Tetragonal ScNbGe from first principles

The starting structure is a calculated one from the Alexandria database (agm002238926).

Our DFT code relaxed the cell in r2SCAN, with our DFT code's soft PAW datasets, plane waves to 500 eV, Gaussian smearing of 0.1 eV. That geometry also served for the hybrid HSE06 (our DFT code). A copy was also relaxed with PBEsol (our DFT code) and the machine-learned potential PET-MAD-S 1.6.

Computing times, on virtual CPUs of a shared AMD EPYC server
Method | k-points | One run
r2SCAN (our DFT code) | 10×10×10 | 53 s on 1 CPU
r2SCAN (VASP) | 10×10×10 | not given
PBEsol (our DFT code) | 10×10×10 | 34 s on 1 CPU
r2SCAN+SOC (our DFT code) | 10×10×10 | 66 s on 2 CPUs
TASK (VASP) | 10×10×10 | not given
HSE12 (our DFT code) | 10×10×10 | 49 s on 12 CPUs
HSE06 (our DFT code) | 10×10×10 | 48 s on 12 CPUs
PET-MAD-S 1.6 | n/a | under 1 s on 1 CPU
PBEsol+DMFT (w2dynamics) | 10×10×10 | not given
One run is the wall time to compute the 6-atom cell from scratch, at fixed geometry with those k-points, plus any analysis of its bands, orbitals and charges, which differs between methods. DMFT's k-points and times are for primitive cells, which can have fewer atoms, and one run covers its bands and all the iterations of its loop.

HSE06 tends to make a metal's bands too wide and its moments too large, so a GGA is often nearer to measurement. The density of states is a broadened average over interpolated bands, and can be 20% or more from the value at the Fermi level itself.

data_ScNbGe
_symmetry_space_group_name_H-M 'I4/mmm'
_symmetry_Int_Tables_number 139
_cell_length_a 3.895
_cell_length_b 3.895
_cell_length_c 14.927
_cell_angle_alpha 90
_cell_angle_beta 90
_cell_angle_gamma 90
loop_
_atom_site_label
_atom_site_fract_x
_atom_site_fract_y
_atom_site_fract_z
Sc1 0 0 0.1742
Ge1 0 0 0.3645
Nb1 0 0.5 0

Method | Formation energy (eV/atom) | Volume per atom (Å³) | Density of states at E_F (states/eV per atom) | Highest phonon at Γ (cm⁻¹)
r2SCAN | −0.714 | 18.87 | 0.98 | n/a
HSE06 | n/a | n/a | 0.76 | n/a
PBEsol | −0.688 | 18.32 | 1.04 | 255
PET-MAD-S 1.6 | −0.731 | 19.08 | n/a | 234

It has no band gap in r2SCAN, and the states at the Fermi level are mainly Sc d and Nb d. It has none in HSE12 or HSE06 either. Dynamical mean-field theory (PBEsol+DMFT in w2dynamics; U = 3 eV and J = 0.48 eV on Nb d) describes the paramagnet at 600 K. Such results depend on U and J. The paramagnet is a Fermi liquid. It has a mass enhancement of 1.0 and no large unscreened d moment.

At 0 K, PBEsol finds almost no stiffness against one strain.